Relaxed structures: CoNi2

In CoNi2, one Co atom in 9 was replaced by Fe or Cu. All runs used one cell of 27 atoms, in which the atoms and the lattice relaxed.

CoNi2 (I4/mmm), spin-polarized, relaxed in PBEsol (VASP):
{"group": "I4/mmm", "cell": {"a": 2.439, "c": 10.452}, "sites": [["Co", "2a", 0, 0, 0], ["Ni", "4e", 0, 0, 0.335]]}

Fe substituting for Co in CoNi2 (I4/mmm), 1 in 9, spin-polarized, relaxed in PBEsol (VASP):
{"group": "I4/mmm", "cell": {"a": 7.325, "c": 10.46}, "sites": [["Co", "8h", 0.1669, 0.1669, 0.5], ["Co", "8i", 0, 0.3347, 0], ["Fe", "2a", 0, 0, 0], ["Ni", "4e", 0, 0, 0.3348], ["Ni", "16m", 0.1668, 0.1668, 0.1651], ["Ni", "16n", 0, 0.3332, 0.3347]]}

Cu substituting for Co in CoNi2 (I4/mmm), 1 in 9, spin-polarized, relaxed in PBEsol (VASP):
{"group": "I4/mmm", "cell": {"a": 7.33, "c": 10.45}, "sites": [["Co", "8h", 0.1665, 0.1665, 0.5], ["Co", "8i", 0, 0.339, 0], ["Cu", "2a", 0, 0, 0], ["Ni", "4e", 0, 0, 0.3339], ["Ni", "16m", 0.1677, 0.1677, 0.1655], ["Ni", "16n", 0, 0.333, 0.3346]]}
